Relaxed structures: Y4SnPTe2

In Y4SnPTe2, every Sn atom was replaced by Si or Pb. Each began in the structure of Y4SnPTe2, and the atoms and the lattice relaxed within its symmetry.

Y4SnPTe2 (Imma), relaxed in r2SCAN (our DFT code):
{"group": "Imma", "cell": {"a": 8.598, "b": 12.177, "c": 8.606}, "sites": [["P", "4b", 0, 0, 0.5], ["Sn", "4d", 0.25, 0.25, 0.75], ["Te", "4a", 0, 0, 0], ["Te", "4c", 0.25, 0.25, 0.25], ["Y", "4e", 0, 0.25, 0.5085], ["Y", "4e", 0, 0.25, 0.9895], ["Y", "8g", 0.25, 0.0056, 0.75]]}

Y4SnPTe2 (Imma), relaxed in PBEsol (our DFT code):
{"group": "Imma", "cell": {"a": 8.473, "b": 12.001, "c": 8.477}, "sites": [["P", "4b", 0, 0, 0.5], ["Sn", "4d", 0.25, 0.25, 0.75], ["Te", "4a", 0, 0, 0], ["Te", "4c", 0.25, 0.25, 0.25], ["Y", "4e", 0, 0.25, 0.5064], ["Y", "4e", 0, 0.25, 0.9921], ["Y", "8g", 0.25, 0.0043, 0.75]]}

Y4SnPTe2 (Imma), relaxed in BEEF-vdW (VASP):
{"group": "Imma", "cell": {"a": 8.615, "b": 12.207, "c": 8.626}, "sites": [["P", "4b", 0, 0, 0.5], ["Sn", "4d", 0.25, 0.25, 0.75], ["Te", "4a", 0, 0, 0], ["Te", "4c", 0.25, 0.25, 0.25], ["Y", "4e", 0, 0.25, 0.5078], ["Y", "4e", 0, 0.25, 0.9903], ["Y", "8g", 0.25, 0.0053, 0.75]]}

Y4SnPTe2 (Imma), relaxed in r2SCAN+rVV10 (our DFT code):
{"group": "Imma", "cell": {"a": 8.564, "b": 12.127, "c": 8.568}, "sites": [["P", "4b", 0, 0, 0.5], ["Sn", "4d", 0.25, 0.25, 0.75], ["Te", "4a", 0, 0, 0], ["Te", "4c", 0.25, 0.25, 0.25], ["Y", "4e", 0, 0.25, 0.5081], ["Y", "4e", 0, 0.25, 0.9901], ["Y", "8g", 0.25, 0.0053, 0.75]]}

Y4SnPTe2 (Imma), relaxed in HSE06 (our DFT code):
{"group": "Imma", "cell": {"a": 8.572, "b": 12.134, "c": 8.571}, "sites": [["P", "4a", 0, 0, 0], ["Sn", "4d", 0.25, 0.25, 0.75], ["Te", "4b", 0, 0, 0.5], ["Te", "4c", 0.25, 0.25, 0.25], ["Y", "4e", 0, 0.25, 0.5102], ["Y", "4e", 0, 0.25, 0.9916], ["Y", "8g", 0.25, 0.0054, 0.75]]}

Y4SnPTe2 (Imma), relaxed in HSE03 (our DFT code):
{"group": "Imma", "cell": {"a": 8.576, "b": 12.14, "c": 8.575}, "sites": [["P", "4a", 0, 0, 0], ["Sn", "4d", 0.25, 0.25, 0.75], ["Te", "4b", 0, 0, 0.5], ["Te", "4c", 0.25, 0.25, 0.25], ["Y", "4e", 0, 0.25, 0.51], ["Y", "4e", 0, 0.25, 0.9918], ["Y", "8g", 0.25, 0.0054, 0.75]]}

Y4SnPTe2 (Imma), relaxed in LDA (CP2K):
{"group": "Imma", "cell": {"a": 8.388, "b": 11.882, "c": 8.396}, "sites": [["P", "4b", 0, 0, 0.5], ["Sn", "4d", 0.25, 0.25, 0.75], ["Te", "4a", 0, 0, 0], ["Te", "4c", 0.25, 0.25, 0.25], ["Y", "4e", 0, 0.25, 0.507], ["Y", "4e", 0, 0.25, 0.9914], ["Y", "8g", 0.25, 0.0047, 0.75]]}

Y4SiPTe2 (Imma), relaxed in PBEsol (our DFT code):
{"group": "Imma", "cell": {"a": 8.299, "b": 11.806, "c": 8.389}, "sites": [["P", "4b", 0, 0, 0.5], ["Si", "4d", 0.25, 0.25, 0.75], ["Te", "4a", 0, 0, 0], ["Te", "4c", 0.25, 0.25, 0.25], ["Y", "4e", 0, 0.25, 0.5185], ["Y", "4e", 0, 0.25, 0.9771], ["Y", "8g", 0.25, 0.0117, 0.75]]}

Y4SiPTe2 (Imma), relaxed in HSE06 (our DFT code):
{"group": "Imma", "cell": {"a": 8.388, "b": 11.931, "c": 8.479}, "sites": [["P", "4b", 0, 0, 0.5], ["Si", "4d", 0.25, 0.25, 0.75], ["Te", "4a", 0, 0, 0], ["Te", "4c", 0.25, 0.25, 0.25], ["Y", "4e", 0, 0.25, 0.5199], ["Y", "4e", 0, 0.25, 0.9754], ["Y", "8g", 0.25, 0.0126, 0.75]]}

Y4SiPTe2 (Imma), relaxed in LDA (CP2K):
{"group": "Imma", "cell": {"a": 8.221, "b": 11.697, "c": 8.311}, "sites": [["P", "4a", 0, 0, 0], ["Si", "4d", 0.25, 0.25, 0.75], ["Te", "4b", 0, 0, 0.5], ["Te", "4c", 0.25, 0.25, 0.25], ["Y", "4e", 0, 0.25, 0.5229], ["Y", "4e", 0, 0.25, 0.9815], ["Y", "8g", 0.25, 0.0117, 0.75]]}

Y4PbPTe2 (Imma), relaxed in PBEsol (our DFT code):
{"group": "Imma", "cell": {"a": 8.509, "b": 12.031, "c": 8.49}, "sites": [["P", "4b", 0, 0, 0.5], ["Pb", "4d", 0.25, 0.25, 0.75], ["Te", "4a", 0, 0, 0], ["Te", "4c", 0.25, 0.25, 0.25], ["Y", "4e", 0, 0.25, 0.5043], ["Y", "4e", 0, 0.25, 0.9948], ["Y", "8g", 0.25, 0.003, 0.75]]}

Y4PbPTe2 (Imma), relaxed in BEEF-vdW (VASP):
{"group": "Imma", "cell": {"a": 8.651, "b": 12.245, "c": 8.646}, "sites": [["P", "4a", 0, 0, 0], ["Pb", "4d", 0.25, 0.25, 0.75], ["Te", "4b", 0, 0, 0.5], ["Te", "4c", 0.25, 0.25, 0.25], ["Y", "4e", 0, 0.25, 0.5063], ["Y", "4e", 0, 0.25, 0.9949], ["Y", "8g", 0.25, 0.0036, 0.75]]}

Y4PbPTe2 (Imma), relaxed in r2SCAN+rVV10 (our DFT code):
{"group": "Imma", "cell": {"a": 8.594, "b": 12.152, "c": 8.576}, "sites": [["P", "4a", 0, 0, 0], ["Pb", "4d", 0.25, 0.25, 0.75], ["Te", "4b", 0, 0, 0.5], ["Te", "4c", 0.25, 0.25, 0.25], ["Y", "4e", 0, 0.25, 0.5078], ["Y", "4e", 0, 0.25, 0.9935], ["Y", "8g", 0.25, 0.0042, 0.75]]}

Y4PbPTe2 (Imma), relaxed in HSE06 (our DFT code):
{"group": "Imma", "cell": {"a": 8.605, "b": 12.161, "c": 8.581}, "sites": [["P", "4a", 0, 0, 0], ["Pb", "4d", 0.25, 0.25, 0.75], ["Te", "4b", 0, 0, 0.5], ["Te", "4c", 0.25, 0.25, 0.25], ["Y", "4e", 0, 0.25, 0.508], ["Y", "4e", 0, 0.25, 0.9932], ["Y", "8g", 0.25, 0.0043, 0.75]]}

Y4PbPTe2 (Imma), relaxed in HSE03 (our DFT code):
{"group": "Imma", "cell": {"a": 8.609, "b": 12.168, "c": 8.586}, "sites": [["P", "4b", 0, 0, 0.5], ["Pb", "4d", 0.25, 0.25, 0.75], ["Te", "4a", 0, 0, 0], ["Te", "4c", 0.25, 0.25, 0.25], ["Y", "4e", 0, 0.25, 0.5065], ["Y", "4e", 0, 0.25, 0.9923], ["Y", "8g", 0.25, 0.0042, 0.75]]}

Y4PbPTe2 (Imma), relaxed in LDA (CP2K):
{"group": "Imma", "cell": {"a": 8.414, "b": 11.901, "c": 8.4}, "sites": [["P", "4b", 0, 0, 0.5], ["Pb", "4d", 0.25, 0.25, 0.75], ["Te", "4a", 0, 0, 0], ["Te", "4c", 0.25, 0.25, 0.25], ["Y", "4e", 0, 0.25, 0.506], ["Y", "4e", 0, 0.25, 0.9928], ["Y", "8g", 0.25, 0.0039, 0.75]]}
